Relaxed structures: MnFe2PdCo2

In MnFe2PdCo2, every Fe atom was replaced by Ru or Pt. Each began in the structure of MnFe2PdCo2, and the atoms and the lattice relaxed within its symmetry.

MnFe2PdCo2 (P4mm), spin-polarized, relaxed in PBEsol (VASP):
{"group": "P4mm", "cell": {"a": 2.77, "c": 9.366}, "sites": [["Co", "1b", 0.5, 0.5, 0.1464], ["Co", "1b", 0.5, 0.5, 0.8471], ["Fe", "1a", 0, 0, 0.6937], ["Fe", "1a", 0, 0, 0.9992], ["Mn", "1a", 0, 0, 0.31], ["Pd", "1b", 0.5, 0.5, 0.5036]]}

MnFe2PdCo2 (P4mm), spin-polarized, relaxed in rVV10 (our DFT code):
{"group": "P4mm", "cell": {"a": 2.838, "c": 9.491}, "sites": [["Co", "1b", 0.5, 0.5, 0.1471], ["Co", "1b", 0.5, 0.5, 0.8467], ["Fe", "1a", 0, 0, 0.694], ["Fe", "1a", 0, 0, 0.9994], ["Mn", "1a", 0, 0, 0.3097], ["Pd", "1b", 0.5, 0.5, 0.5032]]}

MnFe2PdCo2 (P4mm), spin-polarized, relaxed in r2SCAN+rVV10 (our DFT code) (doubtful: it relaxed to a cell whose proportions differ from the given one's by over 8%):
{"group": "P4mm", "cell": {"a": 2.889, "c": 8.933}, "sites": [["Co", "1b", 0.5, 0.5, 0.1496], ["Co", "1b", 0.5, 0.5, 0.8396], ["Fe", "1a", 0, 0, 0.6899], ["Fe", "1a", 0, 0, 0.9998], ["Mn", "1a", 0, 0, 0.3148], ["Pd", "1b", 0.5, 0.5, 0.5063]]}

MnRu2PdCo2 (P4mm), spin-polarized, not the ground state, relaxed in rVV10 (our DFT code):
{"group": "P4mm", "cell": {"a": 2.679, "c": 10.984}, "sites": [["Co", "1b", 0.5, 0.5, 0.1635], ["Co", "1b", 0.5, 0.5, 0.8397], ["Mn", "1a", 0, 0, 0.3141], ["Pd", "1b", 0.5, 0.5, 0.4934], ["Ru", "1a", 0, 0, 0.0064], ["Ru", "1a", 0, 0, 0.6828]]}

MnRu2PdCo2 (P4mm), spin-polarized, not the ground state, relaxed in r2SCAN+rVV10 (our DFT code) (doubtful):
{"group": "P4mm", "cell": {"a": 2.88, "c": 9.696}, "sites": [["Co", "1b", 0.5, 0.5, 0.157], ["Co", "1b", 0.5, 0.5, 0.8466], ["Mn", "1a", 0, 0, 0.3148], ["Pd", "1b", 0.5, 0.5, 0.4893], ["Ru", "1a", 0, 0, 0.006], ["Ru", "1a", 0, 0, 0.6864]]}

MnPt2PdCo2 (P4mm), spin-polarized, relaxed in rVV10 (our DFT code):
{"group": "P4mm", "cell": {"a": 2.771, "c": 10.885}, "sites": [["Co", "1b", 0.5, 0.5, 0.1767], ["Co", "1b", 0.5, 0.5, 0.841], ["Mn", "1a", 0, 0, 0.3133], ["Pd", "1b", 0.5, 0.5, 0.482], ["Pt", "1a", 0, 0, 0.0094], ["Pt", "1a", 0, 0, 0.6776]]}

MnPt2PdCo2 (P4mm), spin-polarized, relaxed in r2SCAN+rVV10 (our DFT code) (doubtful):
{"group": "P4mm", "cell": {"a": 2.785, "c": 10.518}, "sites": [["Co", "1b", 0.5, 0.5, 0.1693], ["Co", "1b", 0.5, 0.5, 0.8399], ["Mn", "1a", 0, 0, 0.3178], ["Pd", "1b", 0.5, 0.5, 0.4854], ["Pt", "1a", 0, 0, 0.008], ["Pt", "1a", 0, 0, 0.6796]]}

MnRu2PdCo2 (P4mm), held on the lattice of MnFe2PdCo2, spin-polarized, relaxed in PBEsol (VASP):
{"group": "P4mm", "cell": {"a": 2.77, "c": 9.366}, "sites": [["Co", "1b", 0.5, 0.5, 0.1701], ["Co", "1b", 0.5, 0.5, 0.8406], ["Mn", "1a", 0, 0, 0.3125], ["Pd", "1b", 0.5, 0.5, 0.487], ["Ru", "1a", 0, 0, 0.0039], ["Ru", "1a", 0, 0, 0.6861]]}

MnRu2PdCo2 (P4mm), held on the lattice of MnFe2PdCo2, spin-polarized, relaxed in rVV10 (our DFT code):
{"group": "P4mm", "cell": {"a": 2.838, "c": 9.49}, "sites": [["Co", "1b", 0.5, 0.5, 0.1698], ["Co", "1b", 0.5, 0.5, 0.8411], ["Mn", "1a", 0, 0, 0.3124], ["Pd", "1b", 0.5, 0.5, 0.4861], ["Ru", "1a", 0, 0, 0.0039], ["Ru", "1a", 0, 0, 0.6867]]}

MnRu2PdCo2 (P4mm), held on the lattice of MnFe2PdCo2, spin-polarized, relaxed in r2SCAN+rVV10 (our DFT code) (doubtful):
{"group": "P4mm", "cell": {"a": 2.889, "c": 8.935}, "sites": [["Co", "1b", 0.5, 0.5, 0.1619], ["Co", "1b", 0.5, 0.5, 0.8421], ["Mn", "1a", 0, 0, 0.3176], ["Pd", "1b", 0.5, 0.5, 0.488], ["Ru", "1a", 0, 0, 0.0058], ["Ru", "1a", 0, 0, 0.6846]]}
